Relaxed structures: Pb2SSe

Biaxial strain was applied to Pb2SSe in the (001) plane. Positive strain is tensile. Indices refer to the conventional cell of the ordered crystal (C2/m). On the cubic axes of the simpler crystal in which S and Se aren't told apart, (001) is of the type {311}. The atoms and the rest of the lattice relaxed, so that the only stress is the imposed one.

Pb2SSe (C2/m), relaxed in HSE12s:
{"group": "C2/m", "cell": {"a": 14.224, "b": 4.285, "c": 7.423, "beta": 100.0}, "sites": [["Pb", "2b", 0, 0.5, 0], ["Pb", "2c", 0, 0, 0.5], ["Pb", "4i", 0.2461, 0.5, 0.7604], ["S", "4i", 0.1219, 0, 0.8743], ["Se", "4i", 0.1283, 0.5, 0.3755]]}

Pb2SSe (C2/m), -1% biaxial strain in the (001) plane, relaxed in r2SCAN:
{"group": "C2/m", "cell": {"a": 14.111, "b": 4.253, "c": 7.504, "beta": 100.42}, "sites": [["Pb", "2b", 0, 0.5, 0], ["Pb", "2c", 0, 0, 0.5], ["Pb", "4i", 0.2463, 0.5, 0.7609], ["S", "4i", 0.1219, 0, 0.8746], ["Se", "4i", 0.1283, 0.5, 0.3754]]}

Pb2SSe (C2/m), -1% biaxial strain in the (001) plane, relaxed in PBEsol:
{"group": "C2/m", "cell": {"a": 13.938, "b": 4.202, "c": 7.416, "beta": 100.49}, "sites": [["Pb", "2b", 0, 0.5, 0], ["Pb", "2c", 0, 0, 0.5], ["Pb", "4i", 0.2463, 0.5, 0.7619], ["S", "4i", 0.1216, 0, 0.8744], ["Se", "4i", 0.1287, 0.5, 0.3756]]}

Pb2SSe (C2/m), -1% biaxial strain in the (001) plane, relaxed in HSE12s:
{"group": "C2/m", "cell": {"a": 14.082, "b": 4.243, "c": 7.485, "beta": 100.39}, "sites": [["Pb", "2b", 0, 0.5, 0], ["Pb", "2c", 0, 0, 0.5], ["Pb", "4i", 0.2462, 0.5, 0.7607], ["S", "4i", 0.122, 0, 0.8746], ["Se", "4i", 0.1282, 0.5, 0.3754]]}

Pb2SSe (C2/m), -2% biaxial strain in the (001) plane, relaxed in r2SCAN:
{"group": "C2/m", "cell": {"a": 13.969, "b": 4.21, "c": 7.572, "beta": 100.89}, "sites": [["Pb", "2b", 0, 0.5, 0], ["Pb", "2c", 0, 0, 0.5], ["Pb", "4i", 0.2465, 0.5, 0.7611], ["S", "4i", 0.1221, 0, 0.8749], ["Se", "4i", 0.1282, 0.5, 0.3752]]}

Pb2SSe (C2/m), -2% biaxial strain in the (001) plane, relaxed in PBEsol:
{"group": "C2/m", "cell": {"a": 13.799, "b": 4.159, "c": 7.491, "beta": 101.05}, "sites": [["Pb", "2b", 0, 0.5, 0], ["Pb", "2c", 0, 0, 0.5], ["Pb", "4i", 0.2464, 0.5, 0.762], ["S", "4i", 0.1217, 0, 0.8747], ["Se", "4i", 0.1286, 0.5, 0.3755]]}

Pb2SSe (C2/m), -2% biaxial strain in the (001) plane, relaxed in HSE12s:
{"group": "C2/m", "cell": {"a": 13.94, "b": 4.2, "c": 7.55, "beta": 100.82}, "sites": [["Pb", "2b", 0, 0.5, 0], ["Pb", "2c", 0, 0, 0.5], ["Pb", "4i", 0.2463, 0.5, 0.7609], ["S", "4i", 0.1221, 0, 0.8749], ["Se", "4i", 0.1282, 0.5, 0.3753]]}

Pb2SSe (C2/m), -3% biaxial strain in the (001) plane, relaxed in r2SCAN:
{"group": "C2/m", "cell": {"a": 13.827, "b": 4.167, "c": 7.644, "beta": 101.38}, "sites": [["Pb", "2b", 0, 0.5, 0], ["Pb", "2c", 0, 0, 0.5], ["Pb", "4i", 0.2466, 0.5, 0.7614], ["S", "4i", 0.1222, 0, 0.8753], ["Se", "4i", 0.1281, 0.5, 0.375]]}

Pb2SSe (C2/m), -3% biaxial strain in the (001) plane, relaxed in PBEsol:
{"group": "C2/m", "cell": {"a": 13.659, "b": 4.117, "c": 7.564, "beta": 101.59}, "sites": [["Pb", "2b", 0, 0.5, 0], ["Pb", "2c", 0, 0, 0.5], ["Pb", "4i", 0.2465, 0.5, 0.7622], ["S", "4i", 0.1218, 0, 0.8749], ["Se", "4i", 0.1286, 0.5, 0.3754]]}

Pb2SSe (C2/m), -3% biaxial strain in the (001) plane, relaxed in HSE12s:
{"group": "C2/m", "cell": {"a": 13.798, "b": 4.157, "c": 7.617, "beta": 101.27}, "sites": [["Pb", "2b", 0, 0.5, 0], ["Pb", "2c", 0, 0, 0.5], ["Pb", "4i", 0.2465, 0.5, 0.7613], ["S", "4i", 0.1222, 0, 0.8752], ["Se", "4i", 0.1281, 0.5, 0.3751]]}

Pb2SSe (C2/m), -3% biaxial strain in the (001) plane, other dimensions held, relaxed in r2SCAN:
{"group": "C2/m", "cell": {"a": 13.826, "b": 4.167, "c": 7.431, "beta": 99.69}, "sites": [["Pb", "2b", 0, 0.5, 0], ["Pb", "2c", 0, 0, 0.5], ["Pb", "4i", 0.2462, 0.5, 0.7615], ["S", "4i", 0.1214, 0, 0.8742], ["Se", "4i", 0.1287, 0.5, 0.3756]]}

Pb2SSe (C2/m), -3% biaxial strain in the (001) plane, other dimensions held, relaxed in PBEsol:
{"group": "C2/m", "cell": {"a": 13.657, "b": 4.117, "c": 7.341, "beta": 99.69}, "sites": [["Pb", "2b", 0, 0.5, 0], ["Pb", "2c", 0, 0, 0.5], ["Pb", "4i", 0.2462, 0.5, 0.7627], ["S", "4i", 0.121, 0, 0.874], ["Se", "4i", 0.1292, 0.5, 0.376]]}

Pb2SSe (C2/m), -3% biaxial strain in the (001) plane, other dimensions held, relaxed in HSE12s:
{"group": "C2/m", "cell": {"a": 13.797, "b": 4.157, "c": 7.416, "beta": 99.7}, "sites": [["Pb", "2b", 0, 0.5, 0], ["Pb", "2c", 0, 0, 0.5], ["Pb", "4i", 0.246, 0.5, 0.7612], ["S", "4i", 0.1215, 0, 0.8742], ["Se", "4i", 0.1287, 0.5, 0.3756]]}
